Monoclinic ZrWV2C4 from first principles

The starting structure is that of VTaC2 (R-3m), with Ta replaced by equal parts of Zr and W in one ordered arrangement.

How was it computed?
Our DFT code relaxed the cell in r2SCAN, with our DFT code's soft PAW datasets, plane waves to 500 eV, Gaussian smearing of 0.1 eV. A copy was also relaxed with the hybrid HSE06 (our DFT code) and PBEsol (our DFT code).

Computing times, on virtual CPUs of a shared AMD EPYC server
Method | k-points | One run
r2SCAN (our DFT code) | 12×12×7 | 1.7 min on 1 CPU
PBEsol (our DFT code) | 12×12×7 | 62 s on 1 CPU
r2SCAN+D3(BJ) (our DFT code) | 12×12×7 | 52 s on 1 CPU
HSE03 (our DFT code) | 10×10×6 | 70 s on 6 CPUs
HSE06 (our DFT code) | 10×10×6 | 66 s on 6 CPUs
RPA@r2SCAN (VASP) | n/a | not given
One run is the wall time to compute the 8-atom cell from scratch, at fixed geometry with those k-points, plus any analysis of its bands, orbitals and charges, which differs between methods. The RPA's time for a cell covers about twenty starts of its program, on the primitive cell and several k-meshes, which count as one run.

The formation energy's elemental references include diamond-cubic C. HSE06 tends to make a metal's bands too wide and its moments too large, so a GGA is often nearer to measurement. The density of states is a broadened average over interpolated bands, and can be 20% or more from the value at the Fermi level itself.

Where are the atoms?
The crystal is monoclinic, C2/m (No. 12), with a = 10.076 Å, b = 3.062 Å, c = 5.415 Å, β = 100.0°. Its sites are C 4i (0.6361, 0, 0.363), 4i (0.8700, 0, 0.114); V 4i (0.2469, 0, 0.232); Zr 2c (0, 0, 1/2); W 2b (0, 1/2, 0).

What is known of its stability?
At 0 K, PBEsol finds no imaginary vibration at the zone centre, though the machine-learned potential PET-OMat-S finds it unstable, with imaginary vibration in a supercell of 64 atoms (down to 38i cm⁻¹). The RPA's numerical error is about 5 meV per atom in a crystal with a clear gap and 15 in one without, or at times three times that, so it doesn't resolve smaller differences. In RPA@r2SCAN (VASP), at the r2SCAN geometry, this crystal's formation energy from the elements is −0.430 eV/atom.

What does the calculation predict?
Property | r2SCAN | HSE06 | PBEsol
Formation energy (eV/atom) | −0.481 | −0.438 | −0.437
Volume per atom (Å³) | 10.28 | 10.07 | 10.05
Bulk modulus (GPa) | 284 | n/a | 300
Density of states at E_F (states/eV per atom) | 0.41 | 0.32 | 0.42
Shear modulus (GPa) | 191 | n/a | 195
Debye temperature from elasticity (K) | 716 | n/a | 720

It has no band gap in r2SCAN. It has none in HSE03 or HSE06 either.